Computed properties of K2SrMgP2 (P-4m2)

This crystal was derived from K2CaMgP2 (P-4m2) by replacing Ca by Sr.

We optimised the atoms and lattice with plane-wave HSE06 in VASP, keeping the symmetry. We then ran G0W0@HSE06 (VASP) on the result. For comparison we relaxed it with r2SCAN (VASP) and the machine-learned potential PET-MAD-S 1.6.

Computing times, on virtual CPUs of a shared Intel Xeon server
Method | k-points | One run
HSE06 (VASP) | 5×5×3 | not given
r2SCAN (VASP) | 6×6×4 | not given
mBJ (VASP) | 6×6×4 | not given
TASK (GPAW) | 6×6×4 | 2.4 min on 2 CPUs
HSEsol (VASP) | 3×3×2 | not given
G0W0@HSE06 (VASP) | 2×2×1 | not given
PET-MAD-S 1.6 | n/a | under 1 s on 1 CPU
One run is the wall time to compute the 6-atom cell from scratch, at fixed geometry with those k-points, plus any analysis of its bands, orbitals and charges, which differs between methods. Semilocal runs correct the energies, forces and stresses of HSE06 (VASP) for a coarse k-mesh, and a single run's time leaves them out.

The G0W0@HSE06 gap is rough, as its basis and k-mesh aren't fully converged. The formation energy's elemental references include orthorhombic P.

The crystal is tetragonal (P-4m2). Its primitive cell in extended XYZ format, in Å:
6
Lattice="4.8624 0 0 0 4.8624 0 0 0 7.6454" pbc="T T T"
Mg 2.431 2.431 0
P 0 2.431 6.128
P 2.431 0 1.517
K 0 2.431 2.842
K 2.431 0 4.804
Sr 0 0 0

Property | Method and value
Band gap (eV) | HSE06 gives 1.91, G0W0@HSE06 gives 2.14, r2SCAN gives 1.66
Formation energy (eV/atom) | HSE06 gives −0.671, r2SCAN gives −0.756, PET-MAD-S 1.6 gives −0.786
Volume per atom (Å³) | HSE06 gives 30.13, r2SCAN gives 30.14, PET-MAD-S 1.6 gives 30.28
Bulk modulus (GPa) | PET-MAD-S 1.6 gives 27
Harmonic-mean electron mass (m_e) | r2SCAN gives 0.221
Shear modulus (GPa) | PET-MAD-S 1.6 gives 14
Debye temperature from elasticity (K) | PET-MAD-S 1.6 gives 265

In HSE06 the gap is indirect; the conduction edge is mainly P s and Mg s. TASK in the program GPAW disagrees on the band gap, giving 3.07 eV. LDA in the program GPAW disagrees on the band gap, giving 1.02 eV.

At 0 K, PBEsol in the program VASP finds no imaginary vibration at the zone centre, though PET-MAD-S 1.6 finds a vibration that is very soft or unstable.